Relaxed structures: Ge3Bi2S6

In Ge3Bi2S6, every Bi atom was replaced by In, Sb or La. Each began in the structure of Ge3Bi2S6, and the atoms and the lattice relaxed within its symmetry.

Ge3Bi2S6 (R3m), relaxed in LDA (CP2K):
{"group": "R3m", "cell": {"a": 3.742, "c": 56.988}, "sites": [["Bi", "3a", 0, 0, 0.7331], ["Bi", "3a", 0, 0, 0.9978], ["Ge", "3a", 0, 0, 0.2691], ["Ge", "3a", 0, 0, 0.4625], ["Ge", "3a", 0, 0, 0.5462], ["S", "3a", 0, 0, 0.096], ["S", "3a", 0, 0, 0.1922], ["S", "3a", 0, 0, 0.365], ["S", "3a", 0, 0, 0.634], ["S", "3a", 0, 0, 0.8166], ["S", "3a", 0, 0, 0.9139]]}

Ge3In2S6 (R3m), relaxed in rVV10 (our DFT code):
{"group": "R3m", "cell": {"a": 3.813, "c": 59.539}, "sites": [["Ge", "3a", 0, 0, 0.273], ["Ge", "3a", 0, 0, 0.4588], ["Ge", "3a", 0, 0, 0.5453], ["In", "3a", 0, 0, 0.0023], ["In", "3a", 0, 0, 0.7288], ["S", "3a", 0, 0, 0.0846], ["S", "3a", 0, 0, 0.1914], ["S", "3a", 0, 0, 0.3652], ["S", "3a", 0, 0, 0.6461], ["S", "3a", 0, 0, 0.8127], ["S", "3a", 0, 0, 0.9183]]}

Ge3In2S6 (R3m), relaxed in LDA (CP2K) (doubtful: it relaxed to a cell whose proportions differ from the given one's by over 8%):
{"group": "R3m", "cell": {"a": 3.704, "c": 55.656}, "sites": [["Ge", "3a", 0, 0, 0.4535], ["Ge", "3a", 0, 0, 0.5413], ["Ge", "3a", 0, 0, 0.7274], ["In", "3a", 0, 0, 0.2704], ["In", "3a", 0, 0, 0.9986], ["S", "3a", 0, 0, 0.0832], ["S", "3a", 0, 0, 0.1864], ["S", "3a", 0, 0, 0.3566], ["S", "3a", 0, 0, 0.6348], ["S", "3a", 0, 0, 0.8084], ["S", "3a", 0, 0, 0.9129]]}

Ge3Sb2S6 (R3m), relaxed in r2SCAN+rVV10 (our DFT code) (doubtful: two programs disagree under rVV10):
{"group": "R3m", "cell": {"a": 3.75, "c": 60.366}, "sites": [["Ge", "3a", 0, 0, 0.4536], ["Ge", "3a", 0, 0, 0.5404], ["Ge", "3a", 0, 0, 0.7285], ["S", "3a", 0, 0, 0.0822], ["S", "3a", 0, 0, 0.1873], ["S", "3a", 0, 0, 0.3583], ["S", "3a", 0, 0, 0.6351], ["S", "3a", 0, 0, 0.8069], ["S", "3a", 0, 0, 0.9116], ["Sb", "3a", 0, 0, 0.2703], ["Sb", "3a", 0, 0, 0.9992]]}

Ge3Sb2S6 (R3m), relaxed in rVV10 (our DFT code) (doubtful: two programs disagree under rVV10):
{"group": "R3m", "cell": {"a": 3.853, "c": 60.485}, "sites": [["Ge", "3a", 0, 0, 0.455], ["Ge", "3a", 0, 0, 0.5392], ["Ge", "3a", 0, 0, 0.7291], ["S", "3a", 0, 0, 0.0829], ["S", "3a", 0, 0, 0.1861], ["S", "3a", 0, 0, 0.358], ["S", "3a", 0, 0, 0.6349], ["S", "3a", 0, 0, 0.8083], ["S", "3a", 0, 0, 0.9113], ["Sb", "3a", 0, 0, 0.2698], ["Sb", "3a", 0, 0, 0.9991]]}

Ge3Sb2S6 (R3m), relaxed in LDA (CP2K):
{"group": "R3m", "cell": {"a": 3.698, "c": 56.624}, "sites": [["Ge", "3a", 0, 0, 0.2706], ["Ge", "3a", 0, 0, 0.461], ["Ge", "3a", 0, 0, 0.5465], ["S", "3a", 0, 0, 0.0936], ["S", "3a", 0, 0, 0.192], ["S", "3a", 0, 0, 0.365], ["S", "3a", 0, 0, 0.6365], ["S", "3a", 0, 0, 0.8154], ["S", "3a", 0, 0, 0.915], ["Sb", "3a", 0, 0, 0.7319], ["Sb", "3a", 0, 0, 0.999]]}

Ge3La2S6 (R3m), relaxed in rVV10 (our DFT code):
{"group": "R3m", "cell": {"a": 4.018, "c": 60.081}, "sites": [["Ge", "3a", 0, 0, 0.4556], ["Ge", "3a", 0, 0, 0.536], ["Ge", "3a", 0, 0, 0.7317], ["La", "3a", 0, 0, 0.2695], ["La", "3a", 0, 0, 0.9997], ["S", "3a", 0, 0, 0.0848], ["S", "3a", 0, 0, 0.1837], ["S", "3a", 0, 0, 0.3591], ["S", "3a", 0, 0, 0.6348], ["S", "3a", 0, 0, 0.8077], ["S", "3a", 0, 0, 0.9107]]}

Ge3La2S6 (R3m), relaxed in LDA (CP2K):
{"group": "R3m", "cell": {"a": 3.854, "c": 56.774}, "sites": [["Ge", "3a", 0, 0, 0.2679], ["Ge", "3a", 0, 0, 0.4644], ["Ge", "3a", 0, 0, 0.5451], ["La", "3a", 0, 0, 0.7312], ["La", "3a", 0, 0, 0.9996], ["S", "3a", 0, 0, 0.0936], ["S", "3a", 0, 0, 0.1918], ["S", "3a", 0, 0, 0.3652], ["S", "3a", 0, 0, 0.6364], ["S", "3a", 0, 0, 0.8182], ["S", "3a", 0, 0, 0.913]]}

Ge3In2S6 (R3m), held on the lattice of Ge3Bi2S6, relaxed in r2SCAN+rVV10 (our DFT code):
{"group": "R3m", "cell": {"a": 3.81, "c": 60.34}, "sites": [["Ge", "3a", 0, 0, 0.4534], ["Ge", "3a", 0, 0, 0.542], ["Ge", "3a", 0, 0, 0.7268], ["In", "3a", 0, 0, 0.2727], ["In", "3a", 0, 0, 0.9973], ["S", "3a", 0, 0, 0.0803], ["S", "3a", 0, 0, 0.189], ["S", "3a", 0, 0, 0.352], ["S", "3a", 0, 0, 0.6353], ["S", "3a", 0, 0, 0.8064], ["S", "3a", 0, 0, 0.9184]]}

Ge3In2S6 (R3m), held on the lattice of Ge3Bi2S6, relaxed in rVV10 (our DFT code):
{"group": "R3m", "cell": {"a": 3.907, "c": 60.538}, "sites": [["Ge", "3a", 0, 0, 0.2735], ["Ge", "3a", 0, 0, 0.4581], ["Ge", "3a", 0, 0, 0.5458], ["In", "3a", 0, 0, 0.0025], ["In", "3a", 0, 0, 0.728], ["S", "3a", 0, 0, 0.0828], ["S", "3a", 0, 0, 0.1927], ["S", "3a", 0, 0, 0.3649], ["S", "3a", 0, 0, 0.6472], ["S", "3a", 0, 0, 0.8112], ["S", "3a", 0, 0, 0.9198]]}

Ge3In2S6 (R3m), held on the lattice of Ge3Bi2S6, relaxed in LDA (CP2K):
{"group": "R3m", "cell": {"a": 3.742, "c": 56.983}, "sites": [["Ge", "3a", 0, 0, 0.4528], ["Ge", "3a", 0, 0, 0.5422], ["Ge", "3a", 0, 0, 0.7269], ["In", "3a", 0, 0, 0.2712], ["In", "3a", 0, 0, 0.9983], ["S", "3a", 0, 0, 0.0821], ["S", "3a", 0, 0, 0.1878], ["S", "3a", 0, 0, 0.3553], ["S", "3a", 0, 0, 0.6351], ["S", "3a", 0, 0, 0.8072], ["S", "3a", 0, 0, 0.9146]]}
